Crystal record: NaCdSb (P63/mmc)

NaCdSb was derived from CsCdSb (P63/mmc) by replacing Cs by Na.

HSE06: hybrid DFT (VASP), gave the structure
r2SCAN: meta-GGA DFT (VASP), relaxed for itself

Computing times, on virtual CPUs of a shared Intel Xeon server
Method | k-points | One run
HSE06 (VASP) | 6×6×3 | not given
r2SCAN (VASP) | 7×7×3 | not given
MGGAC (VASP) | 7×7×3 | not given
SCAN (GPAW) | 7×7×3 | 3.6 min on 2 CPUs
LC-ωPBE (VASP) | 4×4×2 | not given
One run is the wall time to compute the 6-atom cell from scratch, at fixed geometry with those k-points, plus any analysis of its bands, orbitals and charges, which differs between methods. Semilocal runs correct the energies, forces and stresses of HSE06 (VASP) for a coarse k-mesh, and a single run's time leaves them out.

The cell's proportions changed by 37% as it relaxed. A machine-learned potential finds that this structure, once disturbed, distorts and gains at least 65 meV per atom. Spin-orbit coupling is left out of the properties listed below, though the crystal holds Sb. A review of the runs doubts the band gap from PBEsol (Quantum ESPRESSO), as a threshold in the analysis may have set a very small gap to zero, or decided whether a gap counts as direct.

Property | HSE06 | r2SCAN
Band gap (eV) | 0.74 | 0.45
Formation energy (eV/atom) | −0.349 | −0.383
Volume per atom (Å³) | 28.83 | 28.48
Harmonic-mean electron mass (m_e) | n/a | 0.065

In HSE06 the gap is direct; the valence edge is mainly Sb p; the conduction edge is mainly Cd s and Sb s. LC-ωPBE typically makes a semiconductor's gap 4.5 eV too wide. The hybrid LC-ωPBE in the program VASP disagrees on the band gap, giving 5.03 eV. PBEsol in the program Quantum ESPRESSO disagrees on the band gap, giving 0.00 eV. PBEsol+D3(BJ) in the program GPAW has no result, as it relaxes the crystal to another structure. Local-orbital PBEsol+D3(BJ) in the program SIESTA has no result, as it relaxes the crystal to another structure.

At 0 K, PBEsol in the program Quantum ESPRESSO finds it unstable, with imaginary vibration at the zone centre (down to 66i cm⁻¹).

data_NaCdSb
_symmetry_space_group_name_H-M 'P63/mmc'
_symmetry_Int_Tables_number 194
_cell_length_a 4.796
_cell_length_b 4.796
_cell_length_c 8.682
_cell_angle_alpha 90
_cell_angle_beta 90
_cell_angle_gamma 120
loop_
_atom_site_label
_atom_site_fract_x
_atom_site_fract_y
_atom_site_fract_z
Cd1 0.3333 0.6667 0.25
Sb1 0.6667 0.3333 0.25
Na1 0 0 0